Relaxed structures: Zr3Si3N8

In Zr3Si3N8, every Si atom was replaced by Ge or Sn. Each began in the structure of Zr3Si3N8, and the atoms and the lattice relaxed within its symmetry.

Zr3Ge3N8 (R3), relaxed in r2SCAN (VASP):
{"group": "R3", "cell": {"a": 9.502, "c": 6.875}, "sites": [["Ge", "9b", 0.1754, 0.7289, 0.5592], ["N", "3a", 0, 0, 0.5098], ["N", "3a", 0, 0, 0.9351], ["N", "9b", 0.012, 0.4623, 0.0468], ["N", "9b", 0.1129, 0.7524, 0.8097], ["Zr", "9b", 0.2106, 0.4306, 0.1027]]}

Zr3Sn3N8 (R3), relaxed in r2SCAN (VASP):
{"group": "R3", "cell": {"a": 10.685, "c": 6.6}, "sites": [["N", "3a", 0, 0, 0.4585], ["N", "3a", 0, 0, 0.9615], ["N", "9b", 0.1529, 0.3467, 0.3493], ["N", "9b", 0.1541, 0.8046, 0.8445], ["Sn", "9b", 0.1651, 0.7069, 0.5798], ["Zr", "9b", 0.1682, 0.4576, 0.0863]]}

Zr3Sn3N8 (R3), relaxed in PBEsol (VASP):
{"group": "R3", "cell": {"a": 10.637, "c": 6.577}, "sites": [["N", "3a", 0, 0, 0.4625], ["N", "3a", 0, 0, 0.9671], ["N", "9b", 0.1539, 0.3454, 0.3475], ["N", "9b", 0.1561, 0.807, 0.8435], ["Sn", "9b", 0.1649, 0.7066, 0.5792], ["Zr", "9b", 0.1683, 0.4577, 0.0865]]}

Zr3Ge3N8 (R3), held on the lattice of Zr3Si3N8, relaxed in r2SCAN (VASP):
{"group": "R3", "cell": {"a": 9.241, "c": 6.714}, "sites": [["Ge", "9b", 0.1865, 0.7408, 0.5563], ["N", "3a", 0, 0, 0.5421], ["N", "3a", 0, 0, 0.9608], ["N", "9b", 0.0267, 0.4722, 0.0374], ["N", "9b", 0.1118, 0.7642, 0.8029], ["Zr", "9b", 0.2038, 0.7729, 0.1025]]}

Zr3Ge3N8 (R3), held on the lattice of Zr3Si3N8, relaxed in PBEsol (VASP):
{"group": "R3", "cell": {"a": 9.186, "c": 6.701}, "sites": [["Ge", "9b", 0.1903, 0.7451, 0.5554], ["N", "3a", 0, 0, 0.5502], ["N", "3a", 0, 0, 0.9679], ["N", "9b", 0.0303, 0.4733, 0.0339], ["N", "9b", 0.1108, 0.7656, 0.8022], ["Zr", "9b", 0.2001, 0.769, 0.1025]]}
